Relaxed structures: Be3ZnO3Se

A uniaxial stress strained Be3ZnO3Se along [100]. Positive strain is tensile. Indices refer to the conventional cell of the ordered crystal (Pm). The atoms and the rest of the lattice relaxed, so that the only stress is the imposed one.

Be3ZnO3Se (Pm), -1.5% uniaxial strain along [100], relaxed in PBEsol (VASP):
{"group": "Pm", "cell": {"a": 5.078, "b": 3.136, "c": 5.431, "beta": 94.58}, "sites": [["Be", "1a", 0.3613, 0, 0.6031], ["Be", "1a", 0.822, 0, 0.3402], ["Be", "1b", 0.1272, 0.5, 0.2366], ["O", "1a", 0.171, 0, 0.3554], ["O", "1a", 0.6776, 0, 0.5914], ["O", "1b", 0.8074, 0.5, 0.2023], ["Se", "1b", 0.2583, 0.5, 0.8536], ["Zn", "1b", 0.7752, 0.5, 0.8175]]}

Be3ZnO3Se (Pm), -0.75% uniaxial strain along [100], relaxed in PBEsol (VASP):
{"group": "Pm", "cell": {"a": 5.117, "b": 3.134, "c": 5.413, "beta": 94.75}, "sites": [["Be", "1a", 0.3615, 0, 0.6037], ["Be", "1a", 0.8219, 0, 0.3399], ["Be", "1b", 0.1261, 0.5, 0.2372], ["O", "1a", 0.1693, 0, 0.3563], ["O", "1a", 0.6762, 0, 0.5909], ["O", "1b", 0.8083, 0.5, 0.2015], ["Se", "1b", 0.2588, 0.5, 0.8544], ["Zn", "1b", 0.778, 0.5, 0.8161]]}

Be3ZnO3Se (Pm), +0.75% uniaxial strain along [100], relaxed in PBEsol (VASP):
{"group": "Pm", "cell": {"a": 5.194, "b": 3.131, "c": 5.378, "beta": 95.06}, "sites": [["Be", "1a", 0.362, 0, 0.6049], ["Be", "1a", 0.8216, 0, 0.3393], ["Be", "1b", 0.124, 0.5, 0.2385], ["O", "1a", 0.1664, 0, 0.358], ["O", "1a", 0.6737, 0, 0.59], ["O", "1b", 0.81, 0.5, 0.2], ["Se", "1b", 0.2592, 0.5, 0.8558], ["Zn", "1b", 0.7833, 0.5, 0.8135]]}

Be3ZnO3Se (Pm), +1.5% uniaxial strain along [100], relaxed in PBEsol (VASP):
{"group": "Pm", "cell": {"a": 5.233, "b": 3.128, "c": 5.362, "beta": 95.22}, "sites": [["Be", "1a", 0.3622, 0, 0.6054], ["Be", "1a", 0.8211, 0, 0.3389], ["Be", "1b", 0.1228, 0.5, 0.2392], ["O", "1a", 0.165, 0, 0.3589], ["O", "1a", 0.6724, 0, 0.5896], ["O", "1b", 0.8107, 0.5, 0.1994], ["Se", "1b", 0.2594, 0.5, 0.8566], ["Zn", "1b", 0.7863, 0.5, 0.812]]}

Be3ZnO3Se (Pm), +1.5% uniaxial strain along [100], other dimensions held, relaxed in PBEsol (VASP):
{"group": "Pm", "cell": {"a": 5.233, "b": 3.132, "c": 5.396, "beta": 94.98}, "sites": [["Be", "1a", 0.362, 0, 0.6044], ["Be", "1a", 0.8222, 0, 0.3402], ["Be", "1b", 0.1235, 0.5, 0.2383], ["O", "1a", 0.1661, 0, 0.3585], ["O", "1a", 0.6729, 0, 0.5901], ["O", "1b", 0.8116, 0.5, 0.2002], ["Se", "1b", 0.258, 0.5, 0.8549], ["Zn", "1b", 0.7837, 0.5, 0.8135]]}
